Relaxed structures: Cd3SSe2

One point defect at a time was put into Cd3SSe2: S vacancy (site 1 of 2); Cd vacancy (site 4 of 6); Cd vacancy (site 6 of 6). The perfect cell has 36 atoms. Its lattice was held, and the atoms relaxed.

Cd3SSe2 (Cm), relaxed in r2SCAN:
{"group": "Cm", "cell": {"a": 15.794, "b": 4.281, "c": 10.178, "beta": 105.28}, "sites": [["Cd", "2a", 0.0502, 0.5, 0.1183], ["Cd", "2a", 0.1113, 0.5, 0.7234], ["Cd", "2a", 0.2288, 0, 0.448], ["Cd", "2a", 0.2806, 0, 0.0597], ["Cd", "2a", 0.3876, 0.5, 0.7662], ["Cd", "2a", 0.4418, 0.5, 0.3841], ["S", "2a", 0.3204, 0.5, 0.5098], ["S", "2a", 0.4278, 0, 0.2405], ["Se", "2a", 0.0973, 0, 0.5661], ["Se", "2a", 0.1517, 0, 0.1833], ["Se", "2a", 0.266, 0.5, 0.9034], ["Se", "2a", 0.4848, 0, 0.849]]}

Cd3SSe2 (Cm), relaxed in PBEsol:
{"group": "Cm", "cell": {"a": 15.661, "b": 4.242, "c": 10.09, "beta": 105.33}, "sites": [["Cd", "2a", 0.0501, 0.5, 0.1187], ["Cd", "2a", 0.1112, 0.5, 0.7236], ["Cd", "2a", 0.2288, 0, 0.4481], ["Cd", "2a", 0.2808, 0, 0.0597], ["Cd", "2a", 0.3876, 0.5, 0.7657], ["Cd", "2a", 0.4416, 0.5, 0.3842], ["S", "2a", 0.3203, 0.5, 0.5095], ["S", "2a", 0.4279, 0, 0.2407], ["Se", "2a", 0.0973, 0, 0.566], ["Se", "2a", 0.1518, 0, 0.1831], ["Se", "2a", 0.2661, 0.5, 0.9032], ["Se", "2a", 0.4848, 0, 0.8493]]}

A neutral S vacancy (site 1 of 2) in Cd3SSe2 (Cm), 36-atom cell, relaxed in r2SCAN:
35
Lattice="-2.6855 0 9.8175 -7.8972 -6.4216 -0.0023 7.8972 -6.4216 0.0023" pbc="T T T"
Cd 4.251 -4.303 0.545
Cd 4.373 -8.482 0.561
Cd -3.622 -6.408 0.593
Cd 0.378 -10.764 1.123
Cd 0.516 -6.35 1.198
Cd 0.411 -2.109 1.181
Se 1.903 -8.586 1.693
Se -6 -6.414 1.801
Se 1.953 -4.253 1.928
S -1.849 -10.717 2.405
S -1.765 -6.384 2.361
S -1.85 -1.984 2.494
Cd -1.97 -8.529 3.76
Cd -1.861 -4.225 3.765
Cd 5.521 -6.247 4.097
Cd 2.137 -9.12 4.214
Cd -5.551 -6.55 4.412
Cd 2.79 -4.62 4.559
S -4.19 -8.614 5.036
S -4.152 -4.41 5.021
Se -7.97 -6.402 5.55
Se 0.19 -4.286 5.498
Se 0.007 -8.545 5.579
Cd 4.074 -6.275 6.909
Cd -0.13 -6.335 7.135
Cd -0.195 -2.167 7.087
Cd -0.185 -10.703 7.154
Cd -3.8 -8.517 7.555
Cd -3.791 -4.206 7.563
Se -2.56 -10.728 8.293
Se -2.579 -1.974 8.258
Se -2.471 -6.368 8.355
Se 1.946 -6.392 8.747
Se -6.124 -8.541 8.866
Se -6.096 -4.251 8.891

A neutral S vacancy (site 1 of 2) in Cd3SSe2 (Cm), 36-atom cell, relaxed in PBEsol:
35
Lattice="-2.6664 0 9.7308 -7.8307 -6.3631 0.0006 7.8307 -6.3631 -0.0006" pbc="T T T"
Cd 4.214 -4.266 0.535
Cd 4.342 -8.408 0.555
Cd -3.59 -6.352 0.589
Cd 0.369 -10.666 1.124
Cd 0.511 -6.292 1.19
Cd 0.399 -2.092 1.174
Se 1.889 -8.51 1.667
Se -5.95 -6.359 1.786
Se 1.938 -4.212 1.915
S -1.75 -6.327 2.341
S -1.843 -10.62 2.387
S -1.838 -1.96 2.481
Cd -1.957 -8.45 3.729
Cd -1.851 -4.188 3.731
Cd 5.464 -6.184 4.061
Cd 2.12 -9.032 4.176
Cd -5.512 -6.485 4.378
Cd 2.774 -4.577 4.519
S -4.159 -8.533 4.991
S -4.116 -4.374 4.977
Se 0.195 -4.248 5.442
Se 0.001 -8.467 5.532
Se -7.915 -6.349 5.505
Cd 4.042 -6.213 6.829
Cd -0.2 -2.155 7.027
Cd -0.189 -10.606 7.09
Cd -0.125 -6.275 7.074
Cd -3.766 -8.438 7.486
Cd -3.759 -4.166 7.493
Se -2.545 -10.636 8.224
Se -2.566 -1.946 8.186
Se -2.449 -6.309 8.282
Se 1.944 -6.336 8.662
Se -6.073 -8.466 8.784
Se -6.045 -4.214 8.81

A neutral Cd vacancy (site 4 of 6) in Cd3SSe2 (Cm), 36-atom cell, spin-polarized, relaxed in r2SCAN:
35
Lattice="-2.6855 0 9.8175 -7.8972 -6.4216 -0.0023 7.8972 -6.4216 0.0023" pbc="T T T"
Cd 4.287 -8.487 0.551
Cd -3.628 -6.422 0.598
Cd 4.287 -4.356 0.551
Cd 0.464 -10.711 1.1
Cd 0.464 -2.132 1.1
Cd 0.487 -6.422 1.154
Se 1.91 -8.572 1.79
Se -5.997 -6.422 1.81
Se 1.91 -4.271 1.79
S -1.777 -10.69 2.353
S -1.774 -6.422 2.364
S -1.777 -2.153 2.353
Cd -1.953 -8.565 3.786
Cd 5.877 -6.422 3.768
Cd -1.953 -4.278 3.786
Cd 2.441 -8.515 4.43
Cd -5.485 -6.422 4.417
Cd 2.441 -4.329 4.43
S -4.21 -8.565 5.022
S 3.698 -6.422 5.021
S -4.21 -4.278 5.022
Se -7.895 -6.422 5.535
Se 0.015 -8.573 5.585
Se 0.015 -4.271 5.585
Cd -0.268 -10.735 7.121
Cd -0.268 -2.109 7.121
Cd -0.057 -6.422 7.164
Cd -3.822 -8.617 7.552
Cd -3.822 -4.226 7.552
Se -2.62 -10.836 8.31
Se -2.486 -6.422 8.317
Se -2.62 -2.007 8.31
Se 1.994 -6.422 8.807
Se -6.153 -8.565 8.866
Se -6.153 -4.278 8.866

A neutral Cd vacancy (site 4 of 6) in Cd3SSe2 (Cm), 36-atom cell, spin-polarized, relaxed in PBEsol (doubtful):
35
Lattice="-2.6664 0 9.7308 -7.8307 -6.3631 0.0006 7.8307 -6.3631 -0.0006" pbc="T T T"
Cd 4.253 -8.389 0.541
Cd 4.253 -4.337 0.541
Cd -3.591 -6.363 0.596
Cd 0.463 -10.611 1.055
Cd 0.486 -6.363 1.147
Cd 0.463 -2.116 1.055
Se 1.903 -8.495 1.771
Se -5.945 -6.363 1.794
Se 1.903 -4.231 1.771
S -1.752 -10.598 2.327
S -1.755 -6.363 2.347
S -1.752 -2.129 2.327
Cd 5.819 -6.363 3.735
Cd -1.937 -8.491 3.754
Cd -1.937 -4.235 3.754
Cd 2.421 -8.436 4.388
Cd -5.442 -6.363 4.388
Cd 2.421 -4.29 4.388
S -4.173 -8.49 4.984
S 3.668 -6.363 5.001
S -4.173 -4.237 4.984
Se 0.015 -8.496 5.544
Se -7.832 -6.363 5.501
Se 0.015 -4.231 5.544
Cd -0.3 -10.628 7.082
Cd -0.063 -6.363 7.122
Cd -0.3 -2.099 7.082
Cd -3.774 -8.564 7.497
Cd -3.774 -4.163 7.497
Se -2.646 -10.814 8.214
Se -2.474 -6.363 8.246
Se -2.646 -1.913 8.214
Se 2.017 -6.363 8.696
Se -6.102 -8.494 8.784
Se -6.102 -4.232 8.784

A neutral Cd vacancy (site 6 of 6) in Cd3SSe2 (Cm), 36-atom cell, spin-polarized, relaxed in r2SCAN:
35
Lattice="-2.6855 0 9.8175 -7.8972 -6.4216 -0.0023 7.8972 -6.4216 0.0023" pbc="T T T"
Cd -3.639 -6.414 0.583
Cd 4.258 -4.289 0.585
Cd 4.231 -8.562 0.692
Cd 0.491 -10.68 1.182
Cd 0.491 -6.444 1.182
Cd 0.456 -2.141 1.169
Se -6 -6.428 1.805
Se 1.898 -4.275 1.807
Se 1.876 -8.562 1.943
S -1.79 -10.71 2.345
S -1.79 -6.415 2.345
S -1.777 -2.141 2.395
Cd -1.929 -8.562 3.785
Cd 5.867 -6.408 3.818
Cd -2.03 -4.295 3.815
Cd -5.446 -6.391 4.42
Cd 2.451 -4.312 4.422
S -4.194 -8.562 5.007
S 3.654 -6.421 5.01
S -4.244 -4.281 5.007
Se 0.145 -8.562 5.408
Se -7.881 -6.426 5.549
Se 0.016 -4.277 5.551
Cd -0.141 -10.633 7.009
Cd -0.141 -6.492 7.009
Cd -0.202 -2.141 7.101
Cd -3.815 -8.562 7.519
Cd 4.041 -6.422 7.468
Cd -3.856 -4.281 7.465
Se -2.474 -10.7 8.327
Se -2.474 -6.424 8.327
Se -2.537 -2.141 8.341
Se -6.117 -8.562 8.857
Se 1.757 -6.453 8.883
Se -6.141 -4.25 8.88

A neutral Cd vacancy (site 6 of 6) in Cd3SSe2 (Cm), 36-atom cell, spin-polarized, relaxed in PBEsol (doubtful):
35
Lattice="-2.6664 0 9.7308 -7.8307 -6.3631 0.0006 7.8307 -6.3631 -0.0006" pbc="T T T"
Cd -3.6 -6.355 0.589
Cd 4.231 -4.25 0.589
Cd 4.15 -8.484 0.691
Cd 0.508 -10.539 1.176
Cd 0.508 -6.429 1.176
Cd 0.443 -2.121 1.151
Se -5.953 -6.363 1.781
Se 1.878 -4.242 1.781
Se 1.887 -8.484 2.018
S -1.762 -10.603 2.33
S -1.762 -6.365 2.33
S -1.769 -2.121 2.364
Cd -1.893 -8.484 3.792
Cd 5.814 -6.346 3.776
Cd -2.017 -4.26 3.777
Cd -5.396 -6.327 4.377
Cd 2.435 -4.278 4.377
S 3.606 -6.391 4.941
S -4.225 -4.214 4.942
S -4.164 -8.484 4.959
Se 0.201 -8.484 5.355
Se -7.814 -6.36 5.499
Se 0.017 -4.245 5.499
Cd -0.164 -10.515 6.943
Cd -0.164 -6.453 6.943
Cd -0.204 -2.121 7.032
Cd -3.789 -8.484 7.448
Cd 3.992 -6.358 7.385
Cd -3.838 -4.247 7.386
Se -2.464 -10.607 8.257
Se -2.464 -6.361 8.257
Se -2.526 -2.121 8.256
Se -6.071 -8.484 8.779
Se 1.735 -6.396 8.796
Se -6.096 -4.209 8.796
